Al4B4N7P (Pm)

The starting structure is that of BN (P6_3/mmc), with 1/2 of the B replaced by Al and 1/8 of the N replaced by P in one ordered arrangement.

Structure relaxed by rVV10 in our DFT code. Also run on that structure: TPSS (VASP) and optB86b-vdW (VASP).

Computing times, on virtual CPUs of a shared Intel Xeon (Granite Rapids) server
Method | k-points | One run
rVV10 (our DFT code) | 5×12×4 | 2.8 min on 1 CPU
optB86b-vdW (VASP) | 5×12×4 | not given
TPSS (VASP) | 5×12×4 | not given
One run is the wall time to compute the 16-atom cell from scratch, at fixed geometry with those k-points, plus any analysis of its bands, orbitals and charges, which differs between methods.

A machine-learned potential finds that this structure, once disturbed, distorts and gains at least 47 meV per atom. The formation energy's elemental references include orthorhombic P. The geometry comes from the rVV10 functional, which tends to make lattice constants too large, by up to about 3%.

The crystal is monoclinic (Pm). Its primitive cell in POSCAR format:
Al4B4N7P
1.0
6.9006 0 0.1609
0 2.8709 0
-2.8808 0 9.198
B N Al P
4 7 4 1
Direct
0.3119 0 0.6002
0.0985 0 0.883
0.6858 0 0.392
0.1056 0.5 0.3752
0.4727 0 0.727
0.6067 0 0.237
0.7083 0.5 0.0209
0.732 0.5 0.4629
0.0539 0 0.3061
0.9778 0 0.7389
0.2168 0.5 0.5343
0.5828 0.5 0.828
0.4999 0.5 0.1305
0.8381 0 0.1333
0.9421 0.5 0.6251
0.1671 0.5 0.0057

Property | Method and value
Band gap (eV) | rVV10 gives 0.39, TPSS gives 0.30, optB86b-vdW gives 0.30
Formation energy (eV/atom) | rVV10 gives −0.813
Volume per atom (Å³) | rVV10 gives 11.47

In rVV10 the gap is indirect; the valence edge is mainly P p and B p. r2SCAN+rVV10 in our DFT code has no result, as its relaxation didn't settle in 14 steps.